Relaxed structures: Cu2InScSe3S

In Cu2InScSe3S, every Cu atom was replaced by Li, Ag or Au. Each began in the structure of Cu2InScSe3S, and the atoms and the lattice relaxed within its symmetry.

Cu2InScSe3S (P1), relaxed in r2SCAN (our DFT code):
8
Lattice="-2.8167 2.8782 5.7907 2.8136 -2.8437 5.7717 2.8396 2.8664 -5.7734" pbc="T T T"
Se 1.295 4.306 -1.479
Se 1.39 1.285 1.446
Cu 2.75 -0.08 2.943
Sc 0.1 2.929 2.966
S 1.531 -1.398 4.343
Cu 2.758 -2.783 5.662
In 0.036 0.002 5.792
Se 1.461 1.614 7.246

Cu2InScSe3S (P1), relaxed in LDA (SIESTA):
8
Lattice="-2.7574 2.8523 5.7387 2.7037 -2.8007 5.6866 2.8016 2.8448 -5.7131" pbc="T T T"
Se 1.261 4.287 -1.488
Se 1.311 1.254 1.404
Cu 2.663 -0.058 2.879
Sc 0.146 2.892 2.978
S 1.491 -1.334 4.276
Cu 2.648 2.933 5.576
In 0.007 0.014 5.749
Se 1.436 1.623 7.189

Li2InScSe3S (P1), relaxed in r2SCAN (our DFT code):
8
Lattice="-2.9619 2.9455 5.8064 2.9691 -2.9542 5.815 2.9706 2.9622 -5.8115" pbc="T T T"
S 4.425 1.481 -1.461
Se 1.491 1.442 1.467
Sc 0.063 2.992 2.935
Li 2.919 -0.072 2.973
Se -1.474 1.471 4.32
Li 2.92 -2.887 5.742
In 0.04 -0.028 5.805
Se 1.522 1.502 7.275

Li2InScSe3S (P1), relaxed in LDA (SIESTA):
8
Lattice="-2.9056 2.8804 5.7244 2.9068 -2.8939 5.7326 2.9157 2.9033 -5.732" pbc="T T T"
Se 1.436 4.35 -1.494
S 4.371 1.444 -1.447
Se 1.447 1.372 1.455
Li 2.856 -0.077 2.93
Sc 0.066 2.932 2.894
Li 2.862 -2.834 5.653
In 0.034 -0.027 5.73
Se 1.504 1.512 7.183

Ag2InScSe3S (P1), relaxed in PBEsol (our DFT code):
8
Lattice="-2.9477 2.9806 5.9127 2.9312 -2.98 5.9047 2.9589 2.991 -5.913" pbc="T T T"
S 4.335 1.519 -1.456
Se 1.459 1.508 1.501
Ag 2.858 -0.136 2.995
Sc 0.066 3.038 3.024
Se -1.449 1.464 4.372
Ag 2.922 -2.904 5.766
In 0.017 0.002 5.939
Se 1.542 1.504 7.384

Ag2InScSe3S (P1), relaxed in LDA (SIESTA):
8
Lattice="-2.9105 2.9454 5.7538 2.9761 -2.8375 5.7332 2.9285 2.855 -5.6994" pbc="T T T"
Se 1.362 4.257 -1.479
S 4.129 1.401 -1.322
Ag 0.223 0.437 -0.303
Se 1.569 1.424 1.669
Sc -0.038 2.966 2.931
Ag 2.968 -0.5 3.033
In 0.003 0.158 5.856
Se 1.728 1.654 7.022

Au2InScSe3S (P1), relaxed in PBEsol (our DFT code):
8
Lattice="-2.1213 3.2361 6.5136 2.2592 -3.6574 6.7867 1.9244 3.4973 -6.7261" pbc="T T T"
Se 0.859 4.705 -1.941
S 2.661 1.674 -1.407
Se -0.624 5.492 1.386
Se 1.57 2.01 2.105
Sc -0.364 3.403 3.279
Au 2.161 -1.226 3.554
Au 1.749 2.968 5.5
In -0.029 0.222 6.958

Au2InScSe3S (P1), relaxed in LDA (SIESTA) (doubtful: it relaxed to a cell whose proportions differ from the given one's by over 8%):
8
Lattice="-1.9378 3.2135 6.508 2.3231 -3.5682 6.8359 1.7265 3.4011 -6.6955" pbc="T T T"
Se 0.837 4.563 -1.933
S 2.361 1.609 -1.345
Se -0.483 5.477 1.376
Se 1.649 1.921 2.148
Sc -0.268 3.33 3.28
Au 2.128 -1.193 3.628
Au 1.73 2.93 5.538
In 0.09 0.34 7.042
